Relaxed structures: Cd3Zn2S4Se

In Cd3Zn2S4Se, every Zn atom was replaced by Be, Mg or Hg. Each began in the structure of Cd3Zn2S4Se, and the atoms and the lattice relaxed within its symmetry.

Cd3Zn2S4Se (R3m), relaxed in SG4 (VASP):
{"group": "R3m", "cell": {"a": 4.003, "c": 49.9}, "sites": [["Cd", "3a", 0, 0, 0.0016], ["Cd", "3a", 0, 0, 0.4044], ["Cd", "3a", 0, 0, 0.5929], ["S", "3a", 0, 0, 0.1495], ["S", "3a", 0, 0, 0.3541], ["S", "3a", 0, 0, 0.5427], ["S", "3a", 0, 0, 0.7566], ["Se", "3a", 0, 0, 0.9493], ["Zn", "3a", 0, 0, 0.196], ["Zn", "3a", 0, 0, 0.8029]]}

Cd3Be2S4Se (R3m), relaxed in PBEsol (our DFT code):
{"group": "R3m", "cell": {"a": 3.84, "c": 48.945}, "sites": [["Be", "3a", 0, 0, 0.1954], ["Be", "3a", 0, 0, 0.8075], ["Cd", "3a", 0, 0, 0.4114], ["Cd", "3a", 0, 0, 0.5928], ["Cd", "3a", 0, 0, 0.9991], ["S", "3a", 0, 0, 0.2373], ["S", "3a", 0, 0, 0.462], ["S", "3a", 0, 0, 0.6432], ["S", "3a", 0, 0, 0.8498], ["Se", "3a", 0, 0, 0.0517]]}

Cd3Be2S4Se (R3m), relaxed in r2SCAN (our DFT code):
{"group": "R3m", "cell": {"a": 3.873, "c": 49.369}, "sites": [["Be", "3a", 0, 0, 0.1956], ["Be", "3a", 0, 0, 0.8077], ["Cd", "3a", 0, 0, 0.4112], ["Cd", "3a", 0, 0, 0.5928], ["Cd", "3a", 0, 0, 0.9991], ["S", "3a", 0, 0, 0.2372], ["S", "3a", 0, 0, 0.4618], ["S", "3a", 0, 0, 0.6432], ["S", "3a", 0, 0, 0.8497], ["Se", "3a", 0, 0, 0.0516]]}

Cd3Be2S4Se (R3m), relaxed in SG4 (VASP):
{"group": "R3m", "cell": {"a": 3.831, "c": 49.081}, "sites": [["Be", "3a", 0, 0, 0.1924], ["Be", "3a", 0, 0, 0.8049], ["Cd", "3a", 0, 0, 0.0008], ["Cd", "3a", 0, 0, 0.4073], ["Cd", "3a", 0, 0, 0.5882], ["S", "3a", 0, 0, 0.1503], ["S", "3a", 0, 0, 0.357], ["S", "3a", 0, 0, 0.5377], ["S", "3a", 0, 0, 0.7632], ["Se", "3a", 0, 0, 0.9483]]}

Cd3Mg2S4Se (R3m), relaxed in HSE06 (our DFT code):
{"group": "R3m", "cell": {"a": 4.135, "c": 50.697}, "sites": [["Cd", "3a", 0, 0, 0.0021], ["Cd", "3a", 0, 0, 0.4027], ["Cd", "3a", 0, 0, 0.5956], ["Mg", "3a", 0, 0, 0.1978], ["Mg", "3a", 0, 0, 0.8015], ["S", "3a", 0, 0, 0.1494], ["S", "3a", 0, 0, 0.3525], ["S", "3a", 0, 0, 0.5454], ["S", "3a", 0, 0, 0.7533], ["Se", "3a", 0, 0, 0.9497]]}

Cd3Mg2S4Se (R3m), relaxed in PBEsol (our DFT code):
{"group": "R3m", "cell": {"a": 4.108, "c": 50.262}, "sites": [["Cd", "3a", 0, 0, 0.0022], ["Cd", "3a", 0, 0, 0.4025], ["Cd", "3a", 0, 0, 0.5958], ["Mg", "3a", 0, 0, 0.1981], ["Mg", "3a", 0, 0, 0.8014], ["S", "3a", 0, 0, 0.1494], ["S", "3a", 0, 0, 0.3523], ["S", "3a", 0, 0, 0.5457], ["S", "3a", 0, 0, 0.7527], ["Se", "3a", 0, 0, 0.9499]]}

Cd3Mg2S4Se (R3m), relaxed in r2SCAN (our DFT code):
{"group": "R3m", "cell": {"a": 4.13, "c": 50.691}, "sites": [["Cd", "3a", 0, 0, 0.4044], ["Cd", "3a", 0, 0, 0.5973], ["Cd", "3a", 0, 0, 0.998], ["Mg", "3a", 0, 0, 0.1985], ["Mg", "3a", 0, 0, 0.8022], ["S", "3a", 0, 0, 0.2467], ["S", "3a", 0, 0, 0.4546], ["S", "3a", 0, 0, 0.6475], ["S", "3a", 0, 0, 0.8506], ["Se", "3a", 0, 0, 0.0502]]}

Cd3Mg2S4Se (R3m), relaxed in SG4 (VASP):
{"group": "R3m", "cell": {"a": 4.108, "c": 50.27}, "sites": [["Cd", "3a", 0, 0, 0.0022], ["Cd", "3a", 0, 0, 0.4027], ["Cd", "3a", 0, 0, 0.5955], ["Mg", "3a", 0, 0, 0.1979], ["Mg", "3a", 0, 0, 0.8016], ["S", "3a", 0, 0, 0.1493], ["S", "3a", 0, 0, 0.3525], ["S", "3a", 0, 0, 0.5454], ["S", "3a", 0, 0, 0.7531], ["Se", "3a", 0, 0, 0.9498]]}

Cd3Hg2S4Se (R3m), relaxed in HSE06 (our DFT code):
{"group": "R3m", "cell": {"a": 4.208, "c": 51.554}, "sites": [["Cd", "3a", 0, 0, 0.0022], ["Cd", "3a", 0, 0, 0.4009], ["Cd", "3a", 0, 0, 0.5981], ["Hg", "3a", 0, 0, 0.1991], ["Hg", "3a", 0, 0, 0.7997], ["S", "3a", 0, 0, 0.1494], ["S", "3a", 0, 0, 0.3513], ["S", "3a", 0, 0, 0.5487], ["S", "3a", 0, 0, 0.7499], ["Se", "3a", 0, 0, 0.9506]]}

Cd3Hg2S4Se (R3m), relaxed in PBEsol (our DFT code):
{"group": "R3m", "cell": {"a": 4.17, "c": 51.046}, "sites": [["Cd", "3a", 0, 0, 0.4019], ["Cd", "3a", 0, 0, 0.5992], ["Cd", "3a", 0, 0, 0.9977], ["Hg", "3a", 0, 0, 0.2004], ["Hg", "3a", 0, 0, 0.8008], ["S", "3a", 0, 0, 0.2503], ["S", "3a", 0, 0, 0.4512], ["S", "3a", 0, 0, 0.6487], ["S", "3a", 0, 0, 0.8506], ["Se", "3a", 0, 0, 0.0493]]}

Cd3Hg2S4Se (R3m), relaxed in r2SCAN (our DFT code):
{"group": "R3m", "cell": {"a": 4.207, "c": 51.495}, "sites": [["Cd", "3a", 0, 0, 0.4018], ["Cd", "3a", 0, 0, 0.5992], ["Cd", "3a", 0, 0, 0.9978], ["Hg", "3a", 0, 0, 0.2004], ["Hg", "3a", 0, 0, 0.8008], ["S", "3a", 0, 0, 0.2503], ["S", "3a", 0, 0, 0.4511], ["S", "3a", 0, 0, 0.6487], ["S", "3a", 0, 0, 0.8507], ["Se", "3a", 0, 0, 0.0493]]}

Cd3Hg2S4Se (R3m), relaxed in SG4 (VASP):
{"group": "R3m", "cell": {"a": 4.176, "c": 51.138}, "sites": [["Cd", "3a", 0, 0, 0.4019], ["Cd", "3a", 0, 0, 0.5992], ["Cd", "3a", 0, 0, 0.9977], ["Hg", "3a", 0, 0, 0.2003], ["Hg", "3a", 0, 0, 0.8008], ["S", "3a", 0, 0, 0.2503], ["S", "3a", 0, 0, 0.4512], ["S", "3a", 0, 0, 0.6487], ["S", "3a", 0, 0, 0.8506], ["Se", "3a", 0, 0, 0.0493]]}
